IrCoNi4Al6 (I4mm)

The starting structure is that of NiAl (Pm-3m), with 1/6 of the Ni replaced by Ir and 1/6 of the Ni replaced by Co in one ordered arrangement.

How was it computed?
The geometry is from r2SCAN (our DFT code, 500 eV cutoff) under symmetry constraints. Values from the hybrid HSE06 (our DFT code) and PBEsol (our DFT code) follow a separate relaxation.

Computing times, on virtual CPUs of a shared Intel Xeon server
Method | k-points | One run
r2SCAN (our DFT code) | 8×8×8 | 2.4 min on 1 CPU
PBEsol (our DFT code) | 8×8×8 | 99 s on 1 CPU
MS2 (VASP) | 8×8×8 | not given
OFR2 (VASP) | 8×8×8 | not given
HSE06 (our DFT code) | 8×8×8 | 2.2 min on 12 CPUs
HSEsol (our DFT code) | 8×8×8 | 2.1 min on 12 CPUs
One run is the wall time to compute the 12-atom cell from scratch, at fixed geometry with those k-points, plus any analysis of its bands, orbitals and charges, which differs between methods.

The properties listed below are for a state with no moment on Co or Ni. HSE06 tends to make a metal's bands too wide and its moments too large, so a GGA is often nearer to measurement. The density of states is a broadened average over interpolated bands, and can be 20% or more from the value at the Fermi level itself.

Where are the atoms?
The crystal is tetragonal (I4mm). Its primitive cell in extended XYZ format, in Å:
12
Lattice="0 -4.0323 0 -4.0323 0 0 2.0161 -2.0161 -8.8614" pbc="T T T"
Al 0 -2.016 -7.393
Al -2.016 -4.032 -7.393
Al -2.016 -4.032 -4.506
Al -2.016 -4.032 -1.389
Al 0 -2.016 -4.506
Al 0 -2.016 -1.389
Co 0 -4.032 -8.855
Ni -2.016 -2.016 -8.806
Ni 0 -4.032 -5.998
Ni 0 -4.032 -2.958
Ni -2.016 -2.016 -5.901
Ir -2.016 -2.016 -2.934

What does the calculation predict?
Formation energy (eV/atom): r2SCAN gives −0.697, HSE06 gives −0.722, PBEsol gives −0.691
Volume per atom (Å³): r2SCAN gives 12.01, HSE06 gives 11.97, PBEsol gives 11.99
Bulk modulus (GPa): r2SCAN gives 190, PBEsol gives 187
Density of states within 0.4 eV of E_F (states/eV per atom): r2SCAN gives 0.47, HSE06 gives 0.31, PBEsol gives 0.49
Shear modulus (GPa): r2SCAN gives 87, PBEsol gives 82

It has no band gap in r2SCAN, and the states at the Fermi level are mainly Ni d and Co d. It has none in HSE06 or HSEsol either.

What is known of its stability?
At 0 K, PBEsol finds no imaginary vibration at the zone centre.